Monoclinic HfSn2GeO8 from first principles

HfSn2GeO8 was modelled from HfTi2GeO8 (Pm; itself made from TiO2 by substitution) by replacing Ti by Sn.

PBEsol: plane-wave DFT, gave the structure
HSE06: hybrid DFT, at the PBEsol geometry
SevenNet-l3i5: machine-learned potential, relaxed for itself

Computing times, on virtual CPUs of a shared Intel Xeon (Granite Rapids) server
Method | k-points | One run
PBEsol | 5×7×3 | 2.8 min on 1 CPU
r2SCAN+rVV10 | 5×7×3 | 1.8 min on 1 CPU
HSE06 | 3×4×2 | 4.7 min on 1 CPU
SevenNet-l3i5 | n/a | 1.9 s on 1 CPU
One run is the wall time to compute the 12-atom cell from scratch, at fixed geometry with those k-points, plus any analysis of its bands, orbitals and charges, which differs between methods.

An atom moved by 1.3 Å as the cell relaxed, so its bonds may not be those that it was built with. The cell's proportions changed by 77% as it relaxed. The relaxed crystal lies within 0.1 Å of the higher symmetry Pmm2. In a test of crystals so near a higher symmetry, about one in twenty had stopped over 1 meV per atom short of its minimum. The HSE06 k-mesh misses a band edge, which was reached by a step of 0.13 eV along the PBEsol bands.

Property | Method and value
Band gap (eV) | PBEsol gives 1.66, HSE06 gives 3.39
Formation energy (eV/atom) | PBEsol gives −2.092, SevenNet-l3i5 gives −2.021
Volume per atom (Å³) | PBEsol gives 13.05, SevenNet-l3i5 gives 13.44
Bulk modulus (GPa) | PBEsol gives 168, SevenNet-l3i5 gives 153
Harmonic-mean electron mass (m_e) | PBEsol gives 0.324
Harmonic-mean hole mass (m_e) | PBEsol gives 2.36

In PBEsol the gap is indirect; the valence edge is mainly O p.

At 0 K, PBEsol finds no imaginary vibration at the zone centre.

The crystal is monoclinic, Pm (No. 6), with a = 3.913 Å, b = 3.914 Å, c = 10.226 Å, β = 90.1°. Its sites are O 1b (0.499, 1/2, 0.9455), 1a (0.498, 0, 0.6764), 1b (0.502, 1/2, 0.3107), 1a (0.501, 0, 0.0932), 1b (0.995, 1/2, 0.5694), 1a (0.999, 0, 0.8292), 1b (0.001, 1/2, 0.1596), 1a (0.004, 0, 0.4160); Sn 1a (0.998, 0, 0.6214), 1b (0.002, 1/2, 0.3627); Ge 1b (0.500, 1/2, 0.1285); Hf 1a (0.500, 0, 0.8874).